Sn4Sb2Te5Se3 (P1)

Sn4Sb2Te5Se3 was modelled from Sn2SbSe4 (Fdd2) by replacing 62.5% of the Se by Te in an ordered pattern.

Method
VASP relaxed the cell in r2SCAN, with PBE PAW potentials (Se, Sn_d, Sb, Te), a 450 eV cutoff, Gaussian smearing of 0.1 eV. That geometry also served for HLE17 (VASP). A copy was also relaxed with PBEsol (VASP) and the machine-learned potential SevenNet-0.

Computing times, on virtual CPUs of a shared Intel Xeon server
Method | k-points | One run
r2SCAN (VASP) | 5×5×5 | not given
r2SCAN (GPAW) | 5×5×5 | 27 min on 8 CPUs
PBEsol (VASP) | 5×5×5 | not given
HLE17 (VASP) | 5×5×5 | not given
SevenNet-0 | n/a | under 1 s on 1 CPU
One run is the wall time to compute the 14-atom cell from scratch, at fixed geometry with those k-points, plus any analysis of its bands, orbitals and charges, which differs between methods.

HLE17 is the meta-GGA TPSS with its exchange raised by a quarter and its correlation halved, for band gaps. The density of states is a broadened average over interpolated bands, and can be 20% or more from the value at the Fermi level itself.

Structure
The crystal is triclinic, P1 (No. 1), with a = 8.405 Å, b = 8.424 Å, c = 8.475 Å, α = 102.9°, β = 118.9°, γ = 106.5°. Its sites are Te (0.491, 0.773, 0.807), (0.030, 0.236, 0.711), (0.069, 0.254, 0.226), (0.953, 0.732, 0.296), (0.554, 0.249, 0.208); Se (0.988, 0.769, 0.842), (0.448, 0.737, 0.259), (0.537, 0.278, 0.721); Sn (0.234, 0.973, 0.757), (0.763, 0.004, 0.268), (0.517, 0.537, 0.499), (0.962, 0.470, 0.970); Sb (0.238, 0.992, 0.230), (0.474, 0.496, 0.963).

Properties
Property | r2SCAN | PBEsol | SevenNet-0 | HLE17
Formation energy (eV/atom) | −0.195 | −0.189 | −0.248 | n/a
Volume per atom (Å³) | 32.49 | 31.09 | 34.17 | n/a
Bulk modulus (GPa) | n/a | n/a | 17 | n/a
Density of states within 0.4 eV of E_F (states/eV per atom) | 0.33 | 0.36 | n/a | 0.41

It has no band gap in r2SCAN, and the states at the Fermi level are mainly Te p and Sn s.

Stability
At 0 K, SevenNet-0 finds no imaginary vibration in a supercell of 56 atoms. Its r2SCAN energy of mixing from Sn2SbSe4 and Sn2SbTe4 in the Fdd2 structure is +12 meV/atom.